Relaxed structures: Cu2HgSnS4

In Cu2HgSnS4, every Sn atom was replaced by Ti, Ge or Hf. Each began in the structure of Cu2HgSnS4, and the atoms and the lattice relaxed within its symmetry.

Cu2HgSnS4 (I-42m), relaxed in PBE (CP2K):
{"group": "I-42m", "cell": {"a": 5.667, "c": 11.116}, "sites": [["Cu", "4d", 0, 0.5, 0.25], ["Hg", "2a", 0, 0, 0], ["S", "8i", 0.241, 0.241, 0.3578], ["Sn", "2b", 0, 0, 0.5]]}

Cu2HgTiS4 (I-42m), relaxed in PBEsol (VASP):
{"group": "I-42m", "cell": {"a": 5.425, "c": 10.683}, "sites": [["Cu", "4d", 0, 0.5, 0.25], ["Hg", "2a", 0, 0, 0], ["S", "8i", 0.2292, 0.2292, 0.3633], ["Ti", "2b", 0, 0, 0.5]]}

Cu2HgTiS4 (I-42m), relaxed in PBE (CP2K):
{"group": "I-42m", "cell": {"a": 5.544, "c": 10.826}, "sites": [["Cu", "4d", 0, 0.5, 0.25], ["Hg", "2a", 0, 0, 0], ["S", "8i", 0.227, 0.227, 0.3649], ["Ti", "2b", 0, 0, 0.5]]}

Cu2HgGeS4 (I-42m), relaxed in PBE (CP2K):
{"group": "I-42m", "cell": {"a": 5.578, "c": 10.669}, "sites": [["Cu", "4d", 0, 0.5, 0.25], ["Ge", "2b", 0, 0, 0.5], ["Hg", "2a", 0, 0, 0], ["S", "8i", 0.2257, 0.2257, 0.3643]]}

Cu2HgHfS4 (I-42m), relaxed in PBE (CP2K):
{"group": "I-42m", "cell": {"a": 5.615, "c": 11.016}, "sites": [["Cu", "4d", 0, 0.5, 0.25], ["Hf", "2b", 0, 0, 0.5], ["Hg", "2a", 0, 0, 0], ["S", "8i", 0.2355, 0.2355, 0.3619]]}

Cu2HgGeS4 (I-42m), held on the lattice of Cu2HgSnS4, relaxed in PBEsol (VASP):
{"group": "I-42m", "cell": {"a": 5.54, "c": 10.881}, "sites": [["Cu", "4d", 0, 0.5, 0.25], ["Ge", "2b", 0, 0, 0.5], ["Hg", "2a", 0, 0, 0], ["S", "8i", 0.2265, 0.2265, 0.3648]]}

Cu2HgGeS4 (I-42m), held on the lattice of Cu2HgSnS4, relaxed in PBE (CP2K):
{"group": "I-42m", "cell": {"a": 5.667, "c": 11.115}, "sites": [["Cu", "4d", 0, 0.5, 0.25], ["Ge", "2b", 0, 0, 0.5], ["Hg", "2a", 0, 0, 0], ["S", "8i", 0.2252, 0.2252, 0.3658]]}
